Relaxed structures: Sc3ZrPd2

In Sc3ZrPd2, every Pd atom was replaced by Ni, Pt or Au. Each began in the structure of Sc3ZrPd2, and the atoms and the lattice relaxed within its symmetry.

Sc3ZrPd2 (P4/mmm), relaxed in PBEsol (our DFT code):
{"group": "P4/mmm", "cell": {"a": 3.288, "c": 10.593}, "sites": [["Pd", "2h", 0.5, 0.5, 0.1478], ["Sc", "1a", 0, 0, 0], ["Sc", "2g", 0, 0, 0.3018], ["Zr", "1d", 0.5, 0.5, 0.5]]}

Sc3ZrPd2 (P4/mmm), relaxed in SOGGA11 (VASP):
{"group": "P4/mmm", "cell": {"a": 3.352, "c": 10.992}, "sites": [["Pd", "2h", 0.5, 0.5, 0.1467], ["Sc", "1a", 0, 0, 0], ["Sc", "2g", 0, 0, 0.2986], ["Zr", "1d", 0.5, 0.5, 0.5]]}

Sc3ZrPd2 (P4/mmm), relaxed in HSE06 (our DFT code):
{"group": "P4/mmm", "cell": {"a": 3.331, "c": 10.787}, "sites": [["Pd", "2h", 0.5, 0.5, 0.1457], ["Sc", "1a", 0, 0, 0], ["Sc", "2g", 0, 0, 0.298], ["Zr", "1d", 0.5, 0.5, 0.5]]}

Sc3ZrNi2 (P4/mmm), relaxed in PBEsol (our DFT code):
{"group": "P4/mmm", "cell": {"a": 3.146, "c": 10.707}, "sites": [["Ni", "2h", 0.5, 0.5, 0.1429], ["Sc", "1a", 0, 0, 0], ["Sc", "2g", 0, 0, 0.2879], ["Zr", "1d", 0.5, 0.5, 0.5]]}

Sc3ZrNi2 (P4/mmm), relaxed in SOGGA11 (VASP):
{"group": "P4/mmm", "cell": {"a": 3.247, "c": 11.123}, "sites": [["Ni", "2h", 0.5, 0.5, 0.1445], ["Sc", "1a", 0, 0, 0], ["Sc", "2g", 0, 0, 0.2897], ["Zr", "1d", 0.5, 0.5, 0.5]]}

Sc3ZrNi2 (P4/mmm), relaxed in HSE06 (our DFT code):
{"group": "P4/mmm", "cell": {"a": 3.196, "c": 10.816}, "sites": [["Ni", "2h", 0.5, 0.5, 0.1404], ["Sc", "1a", 0, 0, 0], ["Sc", "2g", 0, 0, 0.2849], ["Zr", "1d", 0.5, 0.5, 0.5]]}

Sc3ZrPt2 (P4/mmm), relaxed in PBEsol (our DFT code):
{"group": "P4/mmm", "cell": {"a": 3.306, "c": 10.397}, "sites": [["Pt", "2h", 0.5, 0.5, 0.1498], ["Sc", "1a", 0, 0, 0], ["Sc", "2g", 0, 0, 0.3009], ["Zr", "1d", 0.5, 0.5, 0.5]]}

Sc3ZrPt2 (P4/mmm), relaxed in SOGGA11 (VASP):
{"group": "P4/mmm", "cell": {"a": 3.347, "c": 10.799}, "sites": [["Pt", "2h", 0.5, 0.5, 0.1474], ["Sc", "1a", 0, 0, 0], ["Sc", "2g", 0, 0, 0.2945], ["Zr", "1d", 0.5, 0.5, 0.5]]}

Sc3ZrPt2 (P4/mmm), relaxed in HSE06 (our DFT code):
{"group": "P4/mmm", "cell": {"a": 3.347, "c": 10.546}, "sites": [["Pt", "2h", 0.5, 0.5, 0.1475], ["Sc", "1a", 0, 0, 0], ["Sc", "2g", 0, 0, 0.2961], ["Zr", "1d", 0.5, 0.5, 0.5]]}

Sc3ZrAu2 (P4/mmm), relaxed in PBEsol (our DFT code):
{"group": "P4/mmm", "cell": {"a": 3.304, "c": 11.069}, "sites": [["Au", "2h", 0.5, 0.5, 0.1554], ["Sc", "1a", 0, 0, 0], ["Sc", "2g", 0, 0, 0.309], ["Zr", "1d", 0.5, 0.5, 0.5]]}

Sc3ZrAu2 (P4/mmm), relaxed in SOGGA11 (VASP):
{"group": "P4/mmm", "cell": {"a": 3.364, "c": 11.367}, "sites": [["Au", "2h", 0.5, 0.5, 0.1532], ["Sc", "1a", 0, 0, 0], ["Sc", "2g", 0, 0, 0.3031], ["Zr", "1d", 0.5, 0.5, 0.5]]}

Sc3ZrAu2 (P4/mmm), relaxed in HSE06 (our DFT code):
{"group": "P4/mmm", "cell": {"a": 3.334, "c": 11.353}, "sites": [["Au", "2h", 0.5, 0.5, 0.1534], ["Sc", "1a", 0, 0, 0], ["Sc", "2g", 0, 0, 0.307], ["Zr", "1d", 0.5, 0.5, 0.5]]}

Sc3ZrNi2 (P4/mmm), held on the lattice of Sc3ZrPd2, relaxed in r2SCAN (our DFT code):
{"group": "P4/mmm", "cell": {"a": 3.317, "c": 10.776}, "sites": [["Ni", "2h", 0.5, 0.5, 0.1403], ["Sc", "1a", 0, 0, 0], ["Sc", "2g", 0, 0, 0.2854], ["Zr", "1d", 0.5, 0.5, 0.5]]}

Sc3ZrNi2 (P4/mmm), held on the lattice of Sc3ZrPd2, relaxed in PBEsol (our DFT code):
{"group": "P4/mmm", "cell": {"a": 3.288, "c": 10.593}, "sites": [["Ni", "2h", 0.5, 0.5, 0.1415], ["Sc", "1a", 0, 0, 0], ["Sc", "2g", 0, 0, 0.2878], ["Zr", "1d", 0.5, 0.5, 0.5]]}

Sc3ZrNi2 (P4/mmm), held on the lattice of Sc3ZrPd2, relaxed in SOGGA11 (VASP):
{"group": "P4/mmm", "cell": {"a": 3.351, "c": 10.992}, "sites": [["Ni", "2h", 0.5, 0.5, 0.1433], ["Sc", "1a", 0, 0, 0], ["Sc", "2g", 0, 0, 0.2896], ["Zr", "1d", 0.5, 0.5, 0.5]]}

Sc3ZrNi2 (P4/mmm), held on the lattice of Sc3ZrPd2, relaxed in HSE06 (our DFT code):
{"group": "P4/mmm", "cell": {"a": 3.331, "c": 10.785}, "sites": [["Ni", "2h", 0.5, 0.5, 0.1392], ["Sc", "1a", 0, 0, 0], ["Sc", "2g", 0, 0, 0.2855], ["Zr", "1d", 0.5, 0.5, 0.5]]}
